Relaxed structures: Ca2Ni4ZnP3

In Ca2Ni4ZnP3, one P atom in 9 (5-fold site) was replaced by S or Se. All runs used one cell of 30 atoms, in which the atoms and the lattice relaxed.

Ca2Ni4ZnP3 (C222), relaxed in r2SCAN:
{"group": "C222", "cell": {"a": 5.564, "b": 5.577, "c": 9.335}, "sites": [["Ca", "4k", 0.25, 0.25, 0.7538], ["Ni", "2a", 0, 0, 0], ["Ni", "2b", 0, 0.5, 0], ["Ni", "4k", 0.25, 0.25, 0.3674], ["P", "2d", 0, 0, 0.5], ["P", "4k", 0.25, 0.25, 0.1288], ["Zn", "2c", 0, 0.5, 0.5]]}

Ca2Ni4ZnP3 (C222), relaxed in PBEsol:
{"group": "C222", "cell": {"a": 5.522, "b": 5.533, "c": 9.302}, "sites": [["Ca", "4k", 0.25, 0.25, 0.7537], ["Ni", "2a", 0, 0, 0], ["Ni", "2b", 0, 0.5, 0], ["Ni", "4k", 0.25, 0.25, 0.3662], ["P", "2d", 0, 0, 0.5], ["P", "4k", 0.25, 0.25, 0.1288], ["Zn", "2c", 0, 0.5, 0.5]]}

S substituting for P (5-fold site) in Ca2Ni4ZnP3 (C222), 1 in 9, relaxed in r2SCAN:
30
Lattice="3.9571 -3.9385 0 3.9439 7.8637 0 0 0 9.3557" pbc="T T T"
Ni 3.961 -3.856 0.031
Ni 3.953 -0.004 0
Ni 1.974 1.965 0
Ni 3.944 3.847 0.031
Ni 2.089 -1.968 0.054
Ni 5.816 1.959 0.054
P 1.966 -0.016 1.209
P 1.982 3.946 1.209
P 5.925 3.927 1.193
Ca 3.973 -1.97 2.294
Ca 3.933 1.961 2.294
Ca 3.946 5.897 2.34
Ni 1.981 0.005 3.439
Ni 5.924 -0.014 3.439
Ni 5.925 3.927 3.43
P 3.962 -3.895 4.656
Zn 2.068 -1.971 4.673
P 3.953 -0.004 4.697
Zn 1.974 1.965 4.701
Zn 5.838 1.962 4.673
P 3.944 3.886 4.656
Ni 3.946 5.897 5.723
Ni 3.985 -1.97 5.973
Ni 3.921 1.961 5.973
Ca 1.951 -0.037 7.062
Ca 5.925 3.927 7.066
Ca 1.997 3.966 7.062
S 3.946 5.897 8.004
P 3.972 -1.957 8.165
P 3.934 1.948 8.165

S substituting for P (5-fold site) in Ca2Ni4ZnP3 (C222), 1 in 9, relaxed in PBEsol:
30
Lattice="3.91 -3.8967 0 3.9103 7.7937 0 0 0 9.3288" pbc="T T T"
Ni 3.897 -3.881 0.012
Ni 1.98 -1.965 0.024
Ni 3.91 0 0.002
Ni 1.955 1.948 0.002
Ni 5.84 1.965 0.024
Ni 3.923 3.882 0.012
P 1.947 -0.012 1.196
P 1.963 3.908 1.196
P 5.865 3.897 1.215
Ca 3.916 -1.951 2.279
Ca 3.904 1.951 2.279
Ca 3.91 5.845 2.342
Ni 1.962 0.013 3.403
Ni 5.858 -0.013 3.403
Ni 5.865 3.897 3.426
P 3.921 -3.869 4.652
Zn 2.017 -1.935 4.661
P 3.91 0 4.679
Zn 1.955 1.948 4.683
Zn 5.803 1.935 4.661
P 3.899 3.869 4.652
Ni 3.91 5.845 5.792
Ni 3.93 -1.95 5.958
Ni 3.89 1.95 5.958
Ca 1.942 -0.02 7.046
Ca 1.968 3.917 7.046
Ca 5.865 3.897 7.026
S 3.91 5.845 8.019
P 3.91 -1.948 8.148
P 3.91 1.948 8.148

Se substituting for P (5-fold site) in Ca2Ni4ZnP3 (C222), 1 in 9, relaxed in r2SCAN:
30
Lattice="3.9992 -3.9786 0 3.9748 7.9328 0 0 0 9.3261" pbc="T T T"
Ni 3.991 -0.008 0.001
Ni 1.991 1.981 0.001
Ni 4.041 -3.781 0.074
Ni 2.221 -1.95 0.093
Ni 5.761 1.934 0.093
Ni 3.941 3.764 0.074
P 5.978 3.958 1.146
P 1.99 -0.012 1.227
P 1.992 3.974 1.227
Ca 4.033 -1.977 2.312
Ca 3.949 1.961 2.312
Ca 3.979 5.948 2.298
Ni 5.978 3.958 3.39
Ni 1.995 -0.011 3.471
Ni 5.988 -0.005 3.471
P 3.988 -3.912 4.621
P 3.994 3.896 4.621
Zn 2.123 -2.022 4.654
P 3.991 -0.008 4.685
Zn 1.991 1.981 4.682
Zn 5.859 2.006 4.654
Ni 3.979 5.948 5.555
Ni 4.038 -1.99 5.945
Ni 3.944 1.974 5.945
Ca 1.984 -0.032 7.021
Ca 5.998 0.015 7.021
Ca 5.978 3.958 7.068
Se 3.979 5.948 7.995
P 4.042 -1.952 8.128
P 3.94 1.935 8.128

Se substituting for P (5-fold site) in Ca2Ni4ZnP3 (C222), 1 in 9, relaxed in PBEsol:
30
Lattice="3.9491 -3.9324 0 3.942 7.8577 0 0 0 9.3092" pbc="T T T"
Ni 3.947 -0.002 0.007
Ni 1.972 1.964 0.007
Ni 3.974 -3.798 0.057
Ni 2.123 -1.943 0.07
Ni 5.77 1.939 0.07
Ni 3.92 3.793 0.057
P 1.972 -0.006 1.218
P 5.921 0.001 1.218
P 5.918 3.927 1.175
Ca 3.973 -1.959 2.296
Ca 3.92 1.954 2.296
Ca 3.943 5.893 2.314
Ni 1.978 0.001 3.433
Ni 5.915 -0.006 3.433
Ni 5.918 3.927 3.396
P 3.949 -3.875 4.62
Zn 2.084 -1.978 4.644
Zn 5.809 1.974 4.644
P 3.944 3.871 4.62
P 3.947 -0.002 4.673
Zn 1.972 1.964 4.67
Ni 3.943 5.893 5.613
Ni 3.987 -1.966 5.944
Ni 3.907 1.961 5.944
Ca 1.971 -0.018 7.011
Ca 5.922 0.013 7.011
Ca 5.918 3.927 7.025
Se 3.943 5.893 8.003
P 3.977 -1.941 8.121
P 3.916 1.936 8.121
